Relaxed structures: Ta3NbP4

Films of Ta3NbP4 with (100) faces were cut to different thicknesses. Each has the bulk's composition, and bare surfaces. Indices refer to the conventional cell of the ordered crystal (Imm2). On the hexagonal axes of the simpler crystal in which Nb and Ta aren't told apart, (100) is of the type {11-20}. The in-plane lattice was held at the bulk's, and all atoms relaxed.

The (100) surface of Ta3NbP4 (Imm2), 4.9 Å film, relaxed in r2SCAN:
24
Lattice="13.2741 0 0 0 5.7514 0 0 0 16.2839" pbc="T T F"
P 4.957 2.956 6.241
P 8.318 2.956 6.241
P 1.624 2.865 6.308
P 11.65 2.865 6.308
Nb 0 1 6.846
Ta 3.32 1.144 6.812
Ta 9.955 1.144 6.812
Ta 6.637 1.207 6.819
Ta 0 3.551 8.142
Ta 3.357 3.618 8.142
Nb 6.637 3.646 8.142
Ta 9.918 3.618 8.142
P 1.74 5.539 8.142
P 11.534 5.539 8.142
P 4.996 5.615 8.142
P 8.279 5.615 8.142
Nb 0 1 9.438
Ta 3.32 1.144 9.472
Ta 9.955 1.144 9.472
Ta 6.637 1.207 9.465
P 1.624 2.865 9.976
P 11.65 2.865 9.976
P 4.957 2.956 10.043
P 8.318 2.956 10.043

The (100) surface of Ta3NbP4 (Imm2), 4.9 Å film, relaxed in PBEsol:
24
Lattice="13.2761 0 0 0 5.6881 0 0 0 16.2839" pbc="T T F"
P 1.618 2.833 6.349
P 11.658 2.833 6.349
P 4.969 2.934 6.284
P 8.307 2.934 6.284
Nb 0 0.972 6.836
Ta 3.33 1.118 6.809
Ta 9.946 1.118 6.809
Ta 6.638 1.161 6.82
Ta 0 3.555 8.142
Ta 3.353 3.589 8.142
Nb 6.638 3.631 8.142
Ta 9.923 3.589 8.142
P 1.736 5.495 8.142
P 4.993 5.547 8.142
P 8.283 5.547 8.142
P 11.54 5.495 8.142
Nb 0 0.972 9.448
Ta 3.33 1.118 9.475
Ta 9.946 1.118 9.475
Ta 6.638 1.161 9.464
P 1.618 2.833 9.935
P 11.658 2.833 9.935
P 4.969 2.934 10
P 8.307 2.934 10

The (100) surface of Ta3NbP4 (Imm2), 6.6 Å film, relaxed in r2SCAN:
32
Lattice="13.2741 0 0 0 5.7514 0 0 0 17.9259" pbc="T T F"
P 4.94 2.88 6.235
P 8.334 2.88 6.235
P 1.615 2.849 6.348
P 11.659 2.849 6.348
Nb 0 1.021 6.762
Ta 3.315 1.16 6.912
Ta 6.637 1.212 6.868
Ta 9.959 1.16 6.912
Ta 0 3.752 8.104
Ta 3.306 3.769 8.074
Nb 6.637 3.75 8.05
Ta 9.968 3.769 8.074
P 4.994 5.655 8.145
P 8.281 5.655 8.145
P 1.645 5.659 8.188
P 11.629 5.659 8.188
P 4.992 2.783 9.737
P 8.282 2.783 9.737
Ta 6.637 0.877 9.821
P 1.643 2.779 9.781
P 11.631 2.779 9.781
Nb 0 0.875 9.875
Ta 3.331 0.894 9.852
Ta 9.943 0.894 9.852
Ta 3.322 4.036 11.014
Ta 9.952 4.036 11.014
Ta 0 4.087 11.058
Nb 6.637 3.896 11.163
P 5.022 5.724 11.578
P 8.253 5.724 11.578
P 1.697 0.005 11.691
P 11.578 0.005 11.691

The (100) surface of Ta3NbP4 (Imm2), 6.6 Å film, relaxed in PBEsol:
32
Lattice="13.2761 0 0 0 5.6881 0 0 0 17.9259" pbc="T T F"
P 4.967 2.83 6.421
P 8.309 2.83 6.421
P 1.633 2.809 6.467
P 11.643 2.809 6.467
Nb 0 0.998 6.692
Ta 6.638 1.073 6.741
Ta 3.317 1.066 6.769
Ta 9.959 1.066 6.769
Nb 6.638 3.748 8.09
Ta 0 3.76 8.132
Ta 3.312 3.755 8.109
Ta 9.964 3.755 8.109
P 4.986 5.643 8.156
P 8.29 5.643 8.156
P 1.649 5.653 8.176
P 11.627 5.653 8.176
P 4.989 2.809 9.75
P 8.287 2.809 9.75
Nb 0 0.904 9.836
Ta 3.326 0.911 9.816
Ta 6.638 0.916 9.794
Ta 9.95 0.911 9.816
P 1.652 2.799 9.77
P 11.624 2.799 9.77
Nb 6.638 3.842 11.234
Ta 0 3.917 11.185
Ta 3.321 3.91 11.157
Ta 9.955 3.91 11.157
P 1.671 5.674 11.505
P 5.005 5.653 11.459
P 8.271 5.653 11.459
P 11.605 5.674 11.505

The (100) surface of Ta3NbP4 (Imm2), 8.2 Å film, relaxed in r2SCAN:
40
Lattice="13.2741 0 0 0 5.7514 0 0 0 19.5678" pbc="T T F"
P 1.629 2.854 6.409
P 4.971 2.878 6.376
P 8.303 2.878 6.376
P 11.645 2.854 6.409
Nb 0 1.026 6.639
Ta 3.32 1.113 6.763
Ta 6.637 1.114 6.755
Ta 9.955 1.113 6.763
Ta 0 3.792 8.116
Ta 3.312 3.779 8.107
Nb 6.637 3.781 8.107
Ta 9.962 3.779 8.107
P 1.648 5.691 8.137
P 4.977 5.689 8.14
P 8.297 5.689 8.14
P 11.626 5.691 8.137
Nb 0 0.926 9.784
Ta 6.637 0.95 9.784
Ta 3.306 0.951 9.784
Ta 9.968 0.951 9.784
P 1.649 2.87 9.784
P 4.97 2.87 9.784
P 8.304 2.87 9.784
P 11.625 2.87 9.784
P 1.648 5.691 11.431
P 4.977 5.689 11.428
P 8.297 5.689 11.428
P 11.626 5.691 11.431
Ta 0 3.792 11.451
Ta 3.312 3.779 11.461
Nb 6.637 3.781 11.46
Ta 9.962 3.779 11.461
Ta 3.32 1.113 12.805
Ta 6.637 1.114 12.813
Ta 9.955 1.113 12.805
Nb 0 1.026 12.929
P 1.629 2.854 13.159
P 4.971 2.878 13.192
P 8.303 2.878 13.192
P 11.645 2.854 13.159

The (100) surface of Ta3NbP4 (Imm2), 8.2 Å film, relaxed in PBEsol:
40
Lattice="13.2761 0 0 0 5.6881 0 0 0 19.5678" pbc="T T F"
P 4.977 2.838 6.45
P 8.3 2.838 6.45
P 1.641 2.815 6.468
P 11.635 2.815 6.468
Nb 0 1.01 6.648
Ta 3.325 1.065 6.746
Ta 6.638 1.065 6.735
Ta 9.951 1.065 6.746
Ta 3.313 3.75 8.126
Ta 9.963 3.75 8.126
Ta 0 3.755 8.134
Nb 6.638 3.751 8.13
P 1.645 5.648 8.153
P 4.981 5.642 8.163
P 8.295 5.642 8.163
P 11.631 5.648 8.153
Nb 0 0.933 9.784
Ta 3.309 0.949 9.784
Ta 6.638 0.949 9.784
Ta 9.967 0.949 9.784
P 1.652 2.844 9.784
P 4.973 2.845 9.784
P 8.303 2.845 9.784
P 11.624 2.844 9.784
Ta 3.313 3.75 11.442
Ta 9.963 3.75 11.442
Ta 0 3.755 11.434
Nb 6.638 3.751 11.438
P 1.645 5.648 11.415
P 4.981 5.642 11.405
P 8.295 5.642 11.405
P 11.631 5.648 11.415
Ta 3.325 1.065 12.822
Ta 6.638 1.065 12.833
Ta 9.951 1.065 12.822
Nb 0 1.01 12.92
P 1.641 2.815 13.1
P 4.977 2.838 13.118
P 8.3 2.838 13.118
P 11.635 2.815 13.1
